Relaxed structures: Nb2MoIr3Co6

Biaxial strain was applied to Nb2MoIr3Co6 in the (001) plane. Positive strain is tensile. Indices refer to the conventional cell of the ordered crystal (Pmmm). On the tetragonal axes of the simpler crystal in which Co and Ir aren't told apart, (001) is of the type {001}. The atoms and the rest of the lattice relaxed, so that the only stress is the imposed one.

Nb2MoIr3Co6 (Pmmm), spin-polarized, relaxed in PBEsol:
{"group": "Pmmm", "cell": {"a": 3.688, "b": 3.695, "c": 11.059}, "sites": [["Co", "1b", 0.5, 0, 0], ["Co", "1e", 0, 0.5, 0], ["Co", "2r", 0, 0.5, 0.3326], ["Co", "2t", 0.5, 0.5, 0.1596], ["Ir", "1h", 0.5, 0.5, 0.5], ["Ir", "2s", 0.5, 0, 0.3268], ["Mo", "1c", 0, 0, 0.5], ["Nb", "2q", 0, 0, 0.1556]]}

Nb2MoIr3Co6 (Pmmm), spin-polarized, relaxed in r2SCAN (doubtful):
{"group": "Pmmm", "cell": {"a": 3.721, "b": 3.727, "c": 11.121}, "sites": [["Co", "1b", 0.5, 0, 0], ["Co", "1e", 0, 0.5, 0], ["Co", "2r", 0, 0.5, 0.3336], ["Co", "2t", 0.5, 0.5, 0.1592], ["Ir", "1h", 0.5, 0.5, 0.5], ["Ir", "2s", 0.5, 0, 0.3271], ["Mo", "1c", 0, 0, 0.5], ["Nb", "2q", 0, 0, 0.1563]]}

Nb2MoIr3Co6 (Pmmm), -2.4% biaxial strain in the (001) plane, spin-polarized, relaxed in PBEsol:
{"group": "Pmmm", "cell": {"a": 3.599, "b": 3.606, "c": 11.312}, "sites": [["Co", "1b", 0.5, 0, 0], ["Co", "1e", 0, 0.5, 0], ["Co", "2r", 0, 0.5, 0.3329], ["Co", "2t", 0.5, 0.5, 0.1598], ["Ir", "1h", 0.5, 0.5, 0.5], ["Ir", "2s", 0.5, 0, 0.3268], ["Mo", "1c", 0, 0, 0.5], ["Nb", "2q", 0, 0, 0.1556]]}

Nb2MoIr3Co6 (Pmmm), -2.4% biaxial strain in the (001) plane, spin-polarized, relaxed in r2SCAN (doubtful):
{"group": "Pmmm", "cell": {"a": 3.633, "b": 3.638, "c": 11.427}, "sites": [["Co", "1b", 0.5, 0, 0], ["Co", "1e", 0, 0.5, 0], ["Co", "2r", 0, 0.5, 0.3307], ["Co", "2t", 0.5, 0.5, 0.1582], ["Ir", "1h", 0.5, 0.5, 0.5], ["Ir", "2s", 0.5, 0, 0.3268], ["Mo", "1c", 0, 0, 0.5], ["Nb", "2q", 0, 0, 0.1551]]}

Nb2MoIr3Co6 (Pmmm), -1.2% biaxial strain in the (001) plane, spin-polarized, relaxed in PBEsol:
{"group": "Pmmm", "cell": {"a": 3.644, "b": 3.65, "c": 11.184}, "sites": [["Co", "1b", 0.5, 0, 0], ["Co", "1e", 0, 0.5, 0], ["Co", "2r", 0, 0.5, 0.3327], ["Co", "2t", 0.5, 0.5, 0.1598], ["Ir", "1h", 0.5, 0.5, 0.5], ["Ir", "2s", 0.5, 0, 0.3268], ["Mo", "1c", 0, 0, 0.5], ["Nb", "2q", 0, 0, 0.1556]]}

Nb2MoIr3Co6 (Pmmm), -1.2% biaxial strain in the (001) plane, spin-polarized, relaxed in r2SCAN (doubtful):
{"group": "Pmmm", "cell": {"a": 3.677, "b": 3.682, "c": 11.279}, "sites": [["Co", "1b", 0.5, 0, 0], ["Co", "1e", 0, 0.5, 0], ["Co", "2r", 0, 0.5, 0.3316], ["Co", "2t", 0.5, 0.5, 0.1584], ["Ir", "1h", 0.5, 0.5, 0.5], ["Ir", "2s", 0.5, 0, 0.327], ["Mo", "1c", 0, 0, 0.5], ["Nb", "2q", 0, 0, 0.1556]]}

Nb2MoIr3Co6 (Pmmm), +1.2% biaxial strain in the (001) plane, spin-polarized, relaxed in PBEsol:
{"group": "Pmmm", "cell": {"a": 3.732, "b": 3.739, "c": 10.938}, "sites": [["Co", "1b", 0.5, 0, 0], ["Co", "1e", 0, 0.5, 0], ["Co", "2r", 0, 0.5, 0.3326], ["Co", "2t", 0.5, 0.5, 0.1595], ["Ir", "1h", 0.5, 0.5, 0.5], ["Ir", "2s", 0.5, 0, 0.3267], ["Mo", "1c", 0, 0, 0.5], ["Nb", "2q", 0, 0, 0.1555]]}

Nb2MoIr3Co6 (Pmmm), +1.2% biaxial strain in the (001) plane, spin-polarized, relaxed in r2SCAN (doubtful):
{"group": "Pmmm", "cell": {"a": 3.767, "b": 3.772, "c": 10.993}, "sites": [["Co", "1b", 0.5, 0, 0], ["Co", "1e", 0, 0.5, 0], ["Co", "2r", 0, 0.5, 0.334], ["Co", "2t", 0.5, 0.5, 0.1589], ["Ir", "1h", 0.5, 0.5, 0.5], ["Ir", "2s", 0.5, 0, 0.327], ["Mo", "1c", 0, 0, 0.5], ["Nb", "2q", 0, 0, 0.1566]]}

Nb2MoIr3Co6 (Pmmm), +2.4% biaxial strain in the (001) plane, spin-polarized, relaxed in PBEsol:
{"group": "Pmmm", "cell": {"a": 3.776, "b": 3.783, "c": 10.818}, "sites": [["Co", "1b", 0.5, 0, 0], ["Co", "1e", 0, 0.5, 0], ["Co", "2r", 0, 0.5, 0.3325], ["Co", "2t", 0.5, 0.5, 0.1593], ["Ir", "1h", 0.5, 0.5, 0.5], ["Ir", "2s", 0.5, 0, 0.3266], ["Mo", "1c", 0, 0, 0.5], ["Nb", "2q", 0, 0, 0.1555]]}

Nb2MoIr3Co6 (Pmmm), +2.4% biaxial strain in the (001) plane, spin-polarized, relaxed in r2SCAN (doubtful):
{"group": "Pmmm", "cell": {"a": 3.811, "b": 3.816, "c": 10.891}, "sites": [["Co", "1b", 0.5, 0, 0], ["Co", "1e", 0, 0.5, 0], ["Co", "2r", 0, 0.5, 0.3322], ["Co", "2t", 0.5, 0.5, 0.1566], ["Ir", "1h", 0.5, 0.5, 0.5], ["Ir", "2s", 0.5, 0, 0.3267], ["Mo", "1c", 0, 0, 0.5], ["Nb", "2q", 0, 0, 0.157]]}

Nb2MoIr3Co6 (Pmmm), +2.4% biaxial strain in the (001) plane, other dimensions held, spin-polarized, relaxed in PBEsol:
{"group": "Pmmm", "cell": {"a": 3.776, "b": 3.783, "c": 11.059}, "sites": [["Co", "1b", 0.5, 0, 0], ["Co", "1e", 0, 0.5, 0], ["Co", "2r", 0, 0.5, 0.334], ["Co", "2t", 0.5, 0.5, 0.1601], ["Ir", "1h", 0.5, 0.5, 0.5], ["Ir", "2s", 0.5, 0, 0.3274], ["Mo", "1c", 0, 0, 0.5], ["Nb", "2q", 0, 0, 0.1561]]}

Nb2MoIr3Co6 (Pmmm), +2.4% biaxial strain in the (001) plane, other dimensions held, spin-polarized, relaxed in r2SCAN (doubtful):
{"group": "Pmmm", "cell": {"a": 3.811, "b": 3.816, "c": 11.118}, "sites": [["Co", "1b", 0.5, 0, 0], ["Co", "1e", 0, 0.5, 0], ["Co", "2r", 0, 0.5, 0.3328], ["Co", "2t", 0.5, 0.5, 0.1571], ["Ir", "1h", 0.5, 0.5, 0.5], ["Ir", "2s", 0.5, 0, 0.3273], ["Mo", "1c", 0, 0, 0.5], ["Nb", "2q", 0, 0, 0.1572]]}
